Crystal record: Rb2InFeF6 (Fm-3m)

The starting structure is that of CsInF3 (Fm-3m), with the In on one of its sites replaced by Fe, and Cs replaced by Rb.

Method
VASP relaxed the atoms and the lattice in PBE+U, with PBE PAW potentials (F, Fe_pv, Rb_sv, In_d), a 520 eV cutoff, Gaussian smearing of 0.05 eV, U = 5.3 eV on Fe d and 4×4×4 k-points along the computed cell's own vectors. r2SCAN was run once at that geometry, with no U, from the same starting spins. The spins are collinear and spin–orbit coupling is left out, so no moment has an orbital part. An atom's moment is the part within a sphere round it, so the atoms' moments needn't add up to the cell's. In a test, such moments on V to Ni lay typically 0.2 to 0.4 μB from measured ordered moments. In a test, a search of spin orders like the one below ended with antiparallel spins for three in four known antiferromagnets, and with parallel ones for seven in eight ferromagnets.

Computing times, on virtual CPUs of a shared Intel Xeon server
Method | k-points | Work | Runs | Total CPU time
PBE+U (VASP) | 4×4×4 | 1 cell of 20 atoms, relaxed | 8 | 3.4 h
r2SCAN (VASP) | 4×4×4 | 1 cell of 20 atoms, fixed geometry | 1 | 1.8 h
A total includes any relaxation, mostly from another method's geometry, and further runs for band edges, spin states, other properties or references, whose cells and meshes can differ.

A machine-learned potential finds that the relaxed structure, once disturbed, distorts and gains about 7 meV per atom or more. The PBE+U formation energy is against the pure elements, each relaxed by the same method but with no U on Fe. It includes the fitted corrections of Wang et al. (2021) that the Materials Project uses: −0.462 eV for each F and −2.256 eV for each Fe. In a test on known compounds, such values lay typically 0.05 eV per atom from measured enthalpies, and over 0.18 in one case of ten. It doesn't show whether the crystal is stable against other compounds.

Results
Property | Method and value
Net spin moment of the 20-atom cell | PBE+U gives 0.00 μB, r2SCAN gives 0.01 μB
Formation energy | PBE+U gives −2.699 eV/atom
Volume | PBE+U gives 19.07 Å³ per atom

In PBE+U the state given has antiparallel spins that cancel, and a gap at the computed k-points. Its spins started with sizes of 5 μB on Fe. The cell was doubled to hold this order. The crystal was first relaxed from a start with parallel spins, and two other patterns of signs were then tried at that geometry. The lower lay 10 meV per atom of Fe below the first state, so it was relaxed in its turn and is the one given. The first had parallel spins, with a net moment of 10.00 μB for this cell. An order that wasn't tried may lie lower. The relaxation kept the symmetry of the atoms and their starting spins. Any distortions of under 0.02 Å were then averaged out.

Structure
The crystal is cubic (Fm-3m). Its 20-atom cell in POSCAR format:
Rb2InFeF6
1.0
0 4.5686 4.5686
4.5686 -4.5686 0
4.5686 9.1372 -4.5686
F Fe Rb In
12 2 4 2
Direct
0.8235 0.6078 0.3922
0.3922 0.1765 0.3922
0.6765 0.8922 0.1078
0.1078 0.8922 0.1078
0.3922 0.6078 0.3922
0.1078 0.3235 0.1078
0.3235 0.1078 0.8922
0.8922 0.6765 0.8922
0.1765 0.3922 0.6078
0.6078 0.3922 0.6078
0.8922 0.1078 0.8922
0.6078 0.8235 0.6078
0 0 0
0.5 0.5 0.5
0.625 0.375 0.125
0.875 0.125 0.375
0.125 0.875 0.625
0.375 0.625 0.875
0.25 0.75 0.25
0.75 0.25 0.75

Spin moments in μB, in the same order of atoms:
PBE+U: −0.08 −0.08 0.08 0.08 −0.08 0.08 0.08 0.08 −0.08 −0.08 0.08 −0.08 4.38 −4.38 0.00 0.00 0.00 0.00 0.00 0.00
r2SCAN: 0.09 0.09 −0.09 −0.09 0.09 −0.09 −0.09 −0.09 0.09 0.09 −0.09 0.09 −4.24 4.24 0.00 0.00 0.00 0.00 0.00 0.00